Relaxed structures: Ta2NbN3

In Ta2NbN3, one Nb atom in 6 (3-fold site) was replaced by W, Pb or Bi. All runs used one cell of 36 atoms, in which the atoms and the lattice relaxed.

W substituting for Nb (3-fold site) in Ta2NbN3 (P3), 1 in 6, relaxed in PBEsol:
{"group": "R3", "cell": {"a": 8.973, "c": 17.341}, "sites": [["N", "9b", 0.2011, 0.4038, 0.3337], ["N", "9b", 0.2013, 0.404, 0.0004], ["N", "9b", 0.2016, 0.4047, 0.1664], ["N", "9b", 0.2019, 0.4052, 0.8327], ["N", "9b", 0.2019, 0.4053, 0.4999], ["N", "9b", 0.2037, 0.4088, 0.667], ["Nb", "3a", 0, 0, 0.3336], ["Nb", "3a", 0, 0, 0.667], ["Nb", "9b", 0.0006, 0.6667, 0.9168], ["Ta", "3a", 0, 0, 0.1654], ["Ta", "3a", 0, 0, 0.4997], ["Ta", "3a", 0, 0, 0.8341], ["Ta", "9b", 0.0001, 0.3331, 0.4165], ["Ta", "9b", 0.0002, 0.6671, 0.4165], ["Ta", "9b", 0.0006, 0.3338, 0.9169], ["W", "3a", 0, 0, 0.0004]]}

Pb substituting for Nb (3-fold site) in Ta2NbN3 (P3), 1 in 6, relaxed in PBEsol:
{"group": "R3", "cell": {"a": 9.076, "c": 17.283}, "sites": [["N", "9b", 0.1852, 0.3716, 0.667], ["N", "9b", 0.2004, 0.4025, 0.0004], ["N", "9b", 0.2007, 0.402, 0.3337], ["N", "9b", 0.2016, 0.4049, 0.5012], ["N", "9b", 0.2021, 0.4059, 0.8316], ["N", "9b", 0.2022, 0.4062, 0.1661], ["Nb", "3a", 0, 0, 0.3334], ["Nb", "3a", 0, 0, 0.6677], ["Nb", "9b", 0.0037, 0.6691, 0.2497], ["Pb", "3a", 0, 0, 0.9993], ["Ta", "3a", 0, 0, 0.1675], ["Ta", "3a", 0, 0, 0.4995], ["Ta", "3a", 0, 0, 0.8319], ["Ta", "9b", 0.0034, 0.6688, 0.417], ["Ta", "9b", 0.0037, 0.3345, 0.2499], ["Ta", "9b", 0.0037, 0.3347, 0.4169]]}

Bi substituting for Nb (3-fold site) in Ta2NbN3 (P3), 1 in 6, relaxed in PBEsol:
{"group": "R3", "cell": {"a": 9.065, "c": 17.33}, "sites": [["Bi", "3a", 0, 0, 0.9998], ["N", "9b", 0.1877, 0.3767, 0.667], ["N", "9b", 0.2003, 0.4025, 0.0004], ["N", "9b", 0.2007, 0.4022, 0.3337], ["N", "9b", 0.2018, 0.4053, 0.5011], ["N", "9b", 0.2022, 0.4061, 0.8319], ["N", "9b", 0.2024, 0.4064, 0.1659], ["Nb", "3a", 0, 0, 0.3333], ["Nb", "3a", 0, 0, 0.6674], ["Nb", "9b", 0.0039, 0.6696, 0.2497], ["Ta", "3a", 0, 0, 0.1685], ["Ta", "3a", 0, 0, 0.4997], ["Ta", "3a", 0, 0, 0.8309], ["Ta", "9b", 0.0036, 0.6694, 0.417], ["Ta", "9b", 0.0038, 0.3342, 0.2498], ["Ta", "9b", 0.0039, 0.3343, 0.4169]]}
